Magnetic moments of Ba2MnMoO6 (Fm-3m)

The starting structure is Materials Project mp-20399.

Method
VASP relaxed the atoms and the lattice in PBE+U, with PBE PAW potentials (O, Mn_pv, Mo_pv, Ba_sv_GW), a 520 eV cutoff, Gaussian smearing of 0.05 eV, U = 3.9 eV on Mn d, U = 4.38 eV on Mo d and 5×5×5 k-points along the computed cell's own vectors. r2SCAN was run once at that geometry, with no U, from the same starting spins. The spins are collinear and spin–orbit coupling is left out, so no moment has an orbital part. An atom's moment is the part within a sphere round it, so the atoms' moments needn't add up to the cell's. In a test, such moments on V to Ni lay typically 0.2 to 0.4 μB from measured ordered moments. In a test, a search of spin orders like the one below ended with antiparallel spins for three in four known antiferromagnets, and with parallel ones for seven in eight ferromagnets.

Computing times, on virtual CPUs of a shared server
Method | k-points | Work | Runs | Total CPU time
PBE+U (VASP) | 5×5×5 | 1 cell of 20 atoms, relaxed | 7 | 1.8 h
r2SCAN (VASP) | 5×5×5 | 1 cell of 20 atoms, fixed geometry | 1 | 49 min
A total includes any relaxation, mostly from another method's geometry, and further runs for band edges, spin states, other properties or references, whose cells and meshes can differ.

The PBE+U formation energy is against the pure elements, each relaxed by the same method but with no U on Mn or Mo. It includes the fitted corrections of Wang et al. (2021) that the Materials Project uses: −0.687 eV for each O, −1.668 eV for each Mn and −3.202 eV for each Mo. In a test on known compounds, such values lay typically 0.05 eV per atom from measured enthalpies, and over 0.18 in one case of ten. It doesn't show whether the crystal is stable against other compounds.

Structure
The crystal is cubic (Fm-3m). Its 20-atom cell in POSCAR format:
Ba2MnMoO6
1.0
0 4.1356 4.1356
4.1356 0 4.1356
4.1356 8.2713 -4.1356
O Mn Mo Ba
12 2 2 4
Direct
0.7345 0.8672 0.1328
0.7345 0.3983 0.1328
0.2655 0.1017 0.3672
0.2655 0.8672 0.1328
0.2655 0.6328 0.3672
0.7345 0.6328 0.3672
0.7345 0.3672 0.6328
0.7345 0.8983 0.6328
0.2655 0.6017 0.8672
0.2655 0.3672 0.6328
0.2655 0.1328 0.8672
0.7345 0.1328 0.8672
0 0 0
0 0.5 0.5
0.5 0.75 0.25
0.5 0.25 0.75
0.75 0.125 0.375
0.25 0.375 0.125
0.75 0.625 0.875
0.25 0.875 0.625

Spin moments in μB, in the same order of atoms:
PBE+U: 0.01 0.01 −0.01 0.01 −0.01 −0.01 −0.01 −0.01 0.01 −0.01 0.01 0.01 4.58 −4.58 0.00 0.00 0.00 0.00 0.00 0.00
r2SCAN: 0.02 0.02 −0.02 0.02 −0.02 −0.02 −0.02 −0.02 0.02 −0.02 0.02 0.02 4.47 −4.47 0.00 0.00 0.00 0.00 0.00 0.00

Results
Property | Method and value
Net spin moment of the 20-atom cell | PBE+U gives 0.00 μB, r2SCAN gives 0.00 μB
Formation energy | PBE+U gives −2.690 eV/atom
Volume | PBE+U gives 14.15 Å³ per atom

In PBE+U the state given has antiparallel spins that cancel, and a gap at the computed k-points. Its spins started with sizes of 5 μB on Mn. The cell was doubled to hold this order. The crystal was first relaxed from a start with parallel spins, and two other patterns of signs were then tried at that geometry. The lower lay 8 meV per atom of Mn below the first state, so it was relaxed in its turn and is the one given. The first had parallel spins, with a net moment of 10.00 μB for this cell. So small a difference leaves the true order open. The relaxation kept the symmetry of the atoms and their starting spins. Any distortions of under 0.02 Å were then averaged out.

Experiment
The measured lattice constant a is 8.168 Å at 295 K (Azad et al., 2004; the middle of 4 reports), while PBE+U gives 8.271 Å. The measured ordered moment of Mn is 3.87 μB at 2 K (Coomer et al., 2023; one of 2 reports; it includes the orbital moment), while PBE+U gives 4.58 μB.